Relaxed structures: Ba2Sr2Ca3

One point defect at a time was put into Ba2Sr2Ca3: Sr-on-Ca antisite (next to 2 Ba and 6 Sr); Ca-on-Ba antisite. The perfect cell has 28 atoms. Its lattice was held, and the atoms relaxed.

Ba2Sr2Ca3 (R-3m), relaxed in r2SCAN:
{"group": "R-3m", "cell": {"a": 6.682, "c": 28.467}, "sites": [["Ba", "6c", 0, 0, 0.1412], ["Ca", "3a", 0, 0, 0], ["Ca", "6c", 0, 0, 0.4299], ["Sr", "6c", 0, 0, 0.2892]]}

Ba2Sr2Ca3 (R-3m), relaxed in PBEsol:
{"group": "R-3m", "cell": {"a": 6.481, "c": 27.785}, "sites": [["Ba", "6c", 0, 0, 0.1414], ["Ca", "3a", 0, 0, 0], ["Ca", "6c", 0, 0, 0.4299], ["Sr", "6c", 0, 0, 0.2883]]}

A neutral Sr-on-Ca antisite (next to 2 Ba and 6 Sr) in Ba2Sr2Ca3 (R-3m), 28-atom cell, relaxed in r2SCAN:
{"group": "R-3m", "cell": {"a": 13.364, "c": 28.467}, "sites": [["Ba", "6c", 0, 0, 0.1434], ["Ba", "18h", 0.0001, 0.5001, 0.8588], ["Ca", "6c", 0, 0, 0.4307], ["Ca", "9e", 0, 0.5, 0], ["Ca", "18h", 0.0006, 0.5003, 0.5703], ["Sr", "3a", 0, 0, 0], ["Sr", "6c", 0, 0, 0.2899], ["Sr", "18h", 0.0048, 0.5024, 0.2885]]}

A neutral Sr-on-Ca antisite (next to 2 Ba and 6 Sr) in Ba2Sr2Ca3 (R-3m), 28-atom cell, relaxed in PBEsol:
{"group": "R-3m", "cell": {"a": 12.963, "c": 27.785}, "sites": [["Ba", "6c", 0, 0, 0.1433], ["Ba", "18h", 0, 0.5, 0.8587], ["Ca", "6c", 0, 0, 0.4306], ["Ca", "9e", 0, 0.5, 0], ["Ca", "18h", 0.0005, 0.5002, 0.5703], ["Sr", "3a", 0, 0, 0], ["Sr", "6c", 0, 0, 0.2891], ["Sr", "18h", 0.0043, 0.5021, 0.2876]]}

A neutral Ca-on-Ba antisite in Ba2Sr2Ca3 (R-3m), 28-atom cell, relaxed in r2SCAN (doubtful: the result may have an error that comes from the set-up or the analysis):
{"group": "R3m", "cell": {"a": 13.364, "c": 28.467}, "sites": [["Ba", "3a", 0, 0, 0.8608], ["Ba", "9b", 0.0047, 0.5023, 0.8581], ["Ba", "9b", 0.167, 0.334, 0.4743], ["Ca", "3a", 0, 0, 0.0035], ["Ca", "3a", 0, 0, 0.1387], ["Ca", "3a", 0, 0, 0.4279], ["Ca", "3a", 0, 0, 0.5694], ["Ca", "9b", 0.0001, 0.5, 0.5707], ["Ca", "9b", 0.0017, 0.5008, 0.9996], ["Ca", "9b", 0.1707, 0.3413, 0.7644], ["Sr", "3a", 0, 0, 0.285], ["Sr", "3a", 0, 0, 0.7118], ["Sr", "9b", 0.0003, 0.5002, 0.2897], ["Sr", "9b", 0.0006, 0.5003, 0.7109]]}

A neutral Ca-on-Ba antisite in Ba2Sr2Ca3 (R-3m), 28-atom cell, relaxed in PBEsol (doubtful: the result may have an error that comes from the set-up or the analysis):
{"group": "R3m", "cell": {"a": 12.963, "c": 27.785}, "sites": [["Ba", "3a", 0, 0, 0.86], ["Ba", "9b", 0.004, 0.502, 0.8581], ["Ba", "9b", 0.1668, 0.3336, 0.4745], ["Ca", "3a", 0, 0, 0.0028], ["Ca", "3a", 0, 0, 0.1394], ["Ca", "3a", 0, 0, 0.4282], ["Ca", "3a", 0, 0, 0.5692], ["Ca", "9b", 0.0003, 0.5001, 0.5707], ["Ca", "9b", 0.0015, 0.5008, 0.9996], ["Ca", "9b", 0.17, 0.34, 0.7645], ["Sr", "3a", 0, 0, 0.2846], ["Sr", "3a", 0, 0, 0.7123], ["Sr", "9b", 0.0002, 0.5001, 0.2886], ["Sr", "9b", 0.0002, 0.5001, 0.7119]]}
